Relaxed structures: RuSi15Ge16

A second Ru atom was put on Si sites at different distances from the first, in Ru-doped SiGe. All runs used one cell of 32 atoms, in which the atoms and the lattice relaxed.

RuSi15Ge16 (I-43m), relaxed in r2SCAN (VASP):
{"group": "I-43m", "cell": {"a": 11.084}, "sites": [["Ge", "8c", 0.124, 0.124, 0.876], ["Ge", "24g", 0.125, 0.3749, 0.6251], ["Ru", "2a", 0, 0, 0], ["Si", "6b", 0, 0, 0.5], ["Si", "24g", 0.0006, 0.25, 0.25]]}

RuSi15Ge16 (I-43m), relaxed in PBEsol (GPAW):
{"group": "I-43m", "cell": {"a": 11.102}, "sites": [["Ge", "8c", 0.1228, 0.1228, 0.8772], ["Ge", "24g", 0.1251, 0.3748, 0.6252], ["Ru", "2a", 0, 0, 0], ["Si", "6b", 0, 0, 0.5], ["Si", "24g", 0.0006, 0.2498, 0.2498]]}

RuSi7Ge8 (Cm), close pair, relaxed in r2SCAN (VASP):
{"group": "Cm", "cell": {"a": 11.086, "b": 15.67, "c": 9.599, "beta": 125.26}, "sites": [["Ge", "2a", 0.0004, 0.5, 0], ["Ge", "2a", 0.249, 0, 0.4946], ["Ge", "2a", 0.2541, 0.5, 0.5051], ["Ge", "2a", 0.4995, 0.5, 0.9999], ["Ge", "4b", 0.1246, 0.124, 0.7497], ["Ge", "4b", 0.1248, 0.3749, 0.7499], ["Ge", "4b", 0.2499, 0.25, 0.5], ["Ge", "4b", 0.375, 0.3749, 0.2502], ["Ge", "4b", 0.375, 0.124, 0.2505], ["Ge", "4b", 0.4999, 0.2499, 0], ["Ru", "2a", 0.0019, 0, 0.7532], ["Ru", "2a", 0.2486, 0, 0.2464], ["Si", "2a", 0.2509, 0.5, 0.2512], ["Si", "2a", 0.4996, 0, 0.7486], ["Si", "4b", 0.1244, 0.125, 0.4986], ["Si", "4b", 0.1258, 0.375, 0.5014], ["Si", "4b", 0.2494, 0.2499, 0.25], ["Si", "4b", 0.3741, 0.3739, 0], ["Si", "4b", 0.3755, 0.1243, 0.0001], ["Si", "4b", 0.4995, 0.2502, 0.7501]]}

RuSi7Ge8 (Cm), close pair, relaxed in PBEsol (GPAW):
{"group": "Cm", "cell": {"a": 11.094, "b": 15.685, "c": 9.611, "beta": 125.25}, "sites": [["Ge", "2a", 0.0006, 0, 0.9998], ["Ge", "2a", 0.0006, 0.5, 0], ["Ge", "2a", 0.249, 0, 0.4914], ["Ge", "2a", 0.2575, 0.5, 0.5086], ["Ge", "4b", 0.1236, 0.1227, 0.7496], ["Ge", "4b", 0.1248, 0.3748, 0.7497], ["Ge", "4b", 0.2496, 0.25, 0.5], ["Ge", "4b", 0.374, 0.1226, 0.2504], ["Ge", "4b", 0.3751, 0.3749, 0.2503], ["Ge", "4b", 0.4998, 0.2497, 0], ["Ru", "2a", 0.0028, 0, 0.7551], ["Ru", "2a", 0.2475, 0, 0.2448], ["Si", "2a", 0.2511, 0.5, 0.2521], ["Si", "2a", 0.4991, 0, 0.748], ["Si", "4b", 0.1247, 0.1247, 0.4988], ["Si", "4b", 0.1258, 0.3753, 0.5012], ["Si", "4b", 0.2495, 0.2495, 0.25], ["Si", "4b", 0.3742, 0.374, 0], ["Si", "4b", 0.3752, 0.124, 0], ["Si", "4b", 0.4995, 0.2505, 0.75]]}

RuSi7Ge8 (P-4m2), far pair, relaxed in r2SCAN (VASP):
{"group": "P-4m2", "cell": {"a": 7.838, "c": 5.538}, "sites": [["Ge", "4j", 0, 0.2503, 0.7497], ["Ge", "4k", 0.2519, 0.5, 0.2487], ["Ru", "1b", 0.5, 0.5, 0], ["Si", "1a", 0, 0, 0], ["Si", "2g", 0, 0.5, 0.9981], ["Si", "4i", 0.25, 0.25, 0.5]]}

RuSi7Ge8 (P-4m2), far pair, relaxed in PBEsol (GPAW):
{"group": "P-4m2", "cell": {"a": 7.848, "c": 5.539}, "sites": [["Ge", "4j", 0, 0.2508, 0.7494], ["Ge", "4k", 0.2541, 0.5, 0.2466], ["Ru", "1b", 0.5, 0.5, 0], ["Si", "1a", 0, 0, 0], ["Si", "2g", 0, 0.5, 0.9988], ["Si", "4i", 0.2505, 0.2505, 0.5]]}
